Relaxed structures: Sr2TiO4

A uniaxial stress strained Sr2TiO4 along [100]. Positive strain is tensile. Indices refer to the conventional cell of the ordered crystal (I4/mmm). The atoms and the rest of the lattice relaxed, so that the only stress is the imposed one.

Sr2TiO4 (I4/mmm), relaxed in LDA (Quantum ESPRESSO):
{"group": "I4/mmm", "cell": {"a": 3.828, "c": 12.354}, "sites": [["O", "4c", 0, 0.5, 0], ["O", "4e", 0, 0, 0.159], ["Sr", "4e", 0, 0, 0.3548], ["Ti", "2a", 0, 0, 0]]}

Sr2TiO4 (I4/mmm), -1% uniaxial strain along [100], relaxed in r2SCAN (VASP):
{"group": "Immm", "cell": {"a": 3.856, "b": 3.902, "c": 12.647}, "sites": [["O", "2b", 0, 0.5, 0.5], ["O", "2d", 0, 0.5, 0], ["O", "4i", 0, 0, 0.1578], ["Sr", "4i", 0, 0, 0.3544], ["Ti", "2a", 0, 0, 0]]}

Sr2TiO4 (I4/mmm), -1% uniaxial strain along [100], relaxed in LDA (Quantum ESPRESSO):
{"group": "Immm", "cell": {"a": 3.79, "b": 3.835, "c": 12.387}, "sites": [["O", "2b", 0, 0.5, 0.5], ["O", "2d", 0, 0.5, 0], ["O", "4i", 0, 0, 0.1589], ["Sr", "4i", 0, 0, 0.3545], ["Ti", "2a", 0, 0, 0]]}

Sr2TiO4 (I4/mmm), +1% uniaxial strain along [100], relaxed in r2SCAN (VASP):
{"group": "Immm", "cell": {"a": 3.888, "b": 3.933, "c": 12.578}, "sites": [["O", "2b", 0, 0.5, 0.5], ["O", "2d", 0, 0.5, 0], ["O", "4i", 0, 0, 0.1579], ["Sr", "4i", 0, 0, 0.3549], ["Ti", "2a", 0, 0, 0]]}

Sr2TiO4 (I4/mmm), +1% uniaxial strain along [100], relaxed in LDA (Quantum ESPRESSO):
{"group": "Immm", "cell": {"a": 3.822, "b": 3.867, "c": 12.32}, "sites": [["O", "2b", 0, 0.5, 0.5], ["O", "2d", 0, 0.5, 0], ["O", "4i", 0, 0, 0.159], ["Sr", "4i", 0, 0, 0.3551], ["Ti", "2a", 0, 0, 0]]}

Sr2TiO4 (I4/mmm), +2% uniaxial strain along [100], relaxed in r2SCAN (VASP):
{"group": "Immm", "cell": {"a": 3.882, "b": 3.972, "c": 12.544}, "sites": [["O", "2b", 0, 0.5, 0.5], ["O", "2d", 0, 0.5, 0], ["O", "4i", 0, 0, 0.1579], ["Sr", "4i", 0, 0, 0.3552], ["Ti", "2a", 0, 0, 0]]}

Sr2TiO4 (I4/mmm), +2% uniaxial strain along [100], relaxed in LDA (Quantum ESPRESSO):
{"group": "Immm", "cell": {"a": 3.816, "b": 3.905, "c": 12.288}, "sites": [["O", "2b", 0, 0.5, 0.5], ["O", "2d", 0, 0.5, 0], ["O", "4i", 0, 0, 0.1591], ["Sr", "4i", 0, 0, 0.3553], ["Ti", "2a", 0, 0, 0]]}

Sr2TiO4 (I4/mmm), +2% uniaxial strain along [100], other dimensions held, relaxed in r2SCAN (VASP):
{"group": "Immm", "cell": {"a": 3.894, "b": 3.972, "c": 12.612}, "sites": [["O", "2b", 0, 0.5, 0.5], ["O", "2d", 0, 0.5, 0], ["O", "4i", 0, 0, 0.1575], ["Sr", "4i", 0, 0, 0.3553], ["Ti", "2a", 0, 0, 0]]}

Sr2TiO4 (I4/mmm), +2% uniaxial strain along [100], other dimensions held, relaxed in LDA (Quantum ESPRESSO):
{"group": "Immm", "cell": {"a": 3.828, "b": 3.905, "c": 12.354}, "sites": [["O", "2b", 0, 0.5, 0.5], ["O", "2d", 0, 0.5, 0], ["O", "4i", 0, 0, 0.1587], ["Sr", "4i", 0, 0, 0.3553], ["Ti", "2a", 0, 0, 0]]}
